Computed properties of PbMgSn2Te4 (Cmmm)

This crystal was modelled from PbSn3Se4 (Cmmm) by replacing 33.3% of the Sn by Mg in an ordered pattern, then replacing Se by Te.

We optimised the atoms and lattice with plane-wave r2SCAN in VASP, keeping the symmetry. For comparison we relaxed it with PBEsol (VASP) and the machine-learned potential MACE-MPA-0.

Computing times, on virtual CPUs of a shared AMD EPYC server
Method | k-points | One run
r2SCAN (VASP) | 4×4×6 | 3.1 min on 2 CPUs
PBEsol (VASP) | 4×4×6 | 2.4 min on 1 CPU
r2SCAN+rVV10 (VASP) | 4×4×6 | 5.1 min on 2 CPUs
TM (VASP) | 4×4×6 | 87 s on 4 CPUs
MACE-MPA-0 | n/a | under 1 s on 1 CPU
One run is the wall time to compute the 8-atom cell from scratch, at fixed geometry with those k-points, plus any analysis of its bands, orbitals and charges, which differs between methods.

Property | Method and value
Formation energy (eV/atom) | r2SCAN gives −0.492, PBEsol gives −0.436, MACE-MPA-0 gives −0.463
Volume per atom (Å³) | r2SCAN gives 31.44, PBEsol gives 30.34, MACE-MPA-0 gives 31.90
Bulk modulus (GPa) | r2SCAN gives 45, PBEsol gives 47, MACE-MPA-0 gives 38
Shear modulus (GPa) | r2SCAN gives 26, PBEsol gives 26, MACE-MPA-0 gives 20
Debye temperature from elasticity (K) | r2SCAN gives 211, PBEsol gives 208, MACE-MPA-0 gives 185

It has no band gap in r2SCAN. The hybrid HSEsol in the program VASP has no result, as it failed a test of convergence.

At 0 K, PBEsol finds no imaginary vibration at the zone centre.

The crystal is orthorhombic (Cmmm). Its primitive cell in JSON:
{"lattice_angstrom": [[4.477, -6.3076, 0.0], [4.477, 6.3076, 0.0], [0.0, 0.0, 4.4535]], "species": ["Te", "Te", "Te", "Te", "Mg", "Sn", "Sn", "Pb"], "fractional": [[0.269, 0.269, 0.5], [0.731, 0.731, 0.5], [0.74, 0.26, 0.0], [0.26, 0.74, 0.0], [0.5, 0.5, 0.0], [0.0, 0.5, 0.5], [0.5, 0.0, 0.5], [0.0, 0.0, 0.0]]}